Relaxed structures: W2S3Se

A uniaxial stress strained a sheet of W2S3Se along a shortest lattice vector. Positive strain is tensile. The atoms and the rest of the lattice relaxed, so that the only stress is the imposed one.

A sheet of W2S3Se, -1.5% uniaxial strain along a shortest lattice vector, relaxed in LDA (GPAW):
6
Lattice="3.1051 0 0 0 5.4694 0 0 0 16.2958" pbc="T T F"
S 1.553 0.915 6.532
S 0 3.647 6.504
W 1.553 2.743 8.068
W 0 5.453 8.068
S 0 3.648 9.62
Se 1.553 0.914 9.789

A sheet of W2S3Se, +1.5% uniaxial strain along a shortest lattice vector, relaxed in LDA (GPAW):
6
Lattice="3.1997 0 0 0 5.4371 0 0 0 16.2958" pbc="T T F"
S 1.6 0.905 6.547
S 0 3.621 6.518
W 1.6 2.736 8.069
W 0 5.428 8.068
S 0 3.622 9.606
Se 1.6 0.905 9.775

A sheet of W2S3Se, +3% uniaxial strain along a shortest lattice vector, relaxed in LDA (GPAW):
6
Lattice="3.247 0 0 0 5.4192 0 0 0 16.2958" pbc="T T F"
S 0 3.606 6.524
S 1.623 0.9 6.554
W 1.623 2.732 8.069
W 0 5.414 8.068
S 0 3.608 9.598
Se 1.623 0.9 9.768

A sheet of W2S3Se, +3% uniaxial strain along a shortest lattice vector, other dimensions held, relaxed in LDA (GPAW):
6
Lattice="3.247 0 0 0 5.4541 0 0 0 16.2958" pbc="T T F"
S 0 3.63 6.527
S 1.623 0.907 6.558
W 1.623 2.748 8.069
W 0 5.447 8.068
S 0 3.632 9.595
Se 1.623 0.907 9.763
